Relaxed structures: PtPb4

In PtPb4, every Pb atom was replaced by Ge, Cd or Sn. Each began in the structure of PtPb4, and the atoms and the lattice relaxed within its symmetry.

PtSn4 (P4/nbm), relaxed in PBEsol (VASP):
{"group": "P4/nbm", "origin": 2, "cell": {"a": 6.47, "c": 5.603}, "sites": [["Pt", "2a", 0.25, 0.25, 0], ["Sn", "8m", 0.0812, 0.5812, 0.7449]]}

PtSn4 (P4/nbm), held on the lattice of PtPb4, relaxed in PBEsol (VASP):
{"group": "P4/nbm", "origin": 2, "cell": {"a": 6.724, "c": 5.895}, "sites": [["Pt", "2a", 0.25, 0.25, 0], ["Sn", "8m", 0.0815, 0.5815, 0.7608]]}
